Crystal record: Mg8Ru3RhIr2Au2 (Pm)

Mg8Ru3RhIr2Au2 was derived from Mg4Rh2PtAu (R-3m) by replacing Pt by Ir, then replacing 75% of the Rh by Ru in an ordered pattern.

Method
We optimised the atoms and lattice with plane-wave r2SCAN in VASP, keeping the symmetry. For comparison we relaxed it with PBEsol (VASP) and the machine-learned potential PET-OMAD-S.

Computing times, on virtual CPUs of a shared Intel Xeon server
Method | k-points | One run
r2SCAN (VASP) | 7×4×4 | 4 min on 4 CPUs
PBEsol (VASP) | 7×4×4 | 3.5 min on 2 CPUs
mBEEF (VASP) | 7×4×4 | 3.9 min on 4 CPUs
PET-OMAD-S | n/a | under 1 s on 1 CPU
One run is the wall time to compute the 16-atom cell from scratch, at fixed geometry with those k-points, plus any analysis of its bands, orbitals and charges, which differs between methods.

The density of states is a broadened average over interpolated bands, and can be 20% or more from the value at the Fermi level itself. A review of the runs doubts the density of states, as the average over energy may be far from the value at the Fermi level itself, and can even change the other way.

Structure
Monoclinic, Pm (No. 6), with a = 7.659 Å, b = 4.415 Å, c = 7.661 Å, β = 109.7°
Mg 1a (0.880, 0, 0.635), 1b (0.377, 1/2, 0.635), 1a (0.122, 0, 0.366), 1b (0.622, 1/2, 0.365), 1b (0.128, 1/2, 0.886), 1a (0.628, 0, 0.883), 1b (0.873, 1/2, 0.114), 1a (0.371, 0, 0.115)
Ru 1a (0.752, 0, 0.254), 1b (0.253, 1/2, 0.257), 1b (0.747, 1/2, 0.743)
Rh 1a (0.248, 0, 0.746)
Ir 1a (0.999, 0, 0.001), 1b (0.501, 1/2, 0.001)
Au 1b (0.999, 1/2, 0.499), 1a (0.501, 0, 0.500)

Stability
At 0 K, PET-OMAD-S finds no imaginary vibration in a supercell of 32 atoms.

Properties
Property | Method and value
Formation energy (eV/atom) | r2SCAN gives −0.244, PBEsol gives −0.151, PET-OMAD-S gives −0.156
Volume per atom (Å³) | r2SCAN gives 15.24, PBEsol gives 15.14, PET-OMAD-S gives 15.06
Bulk modulus (GPa) | PET-OMAD-S gives 125
Density of states within 0.4 eV of E_F (states/eV per atom) | r2SCAN gives 0.75, PBEsol gives 0.91

It has no band gap in r2SCAN, and the states at the Fermi level are mainly Ru d and Ir d.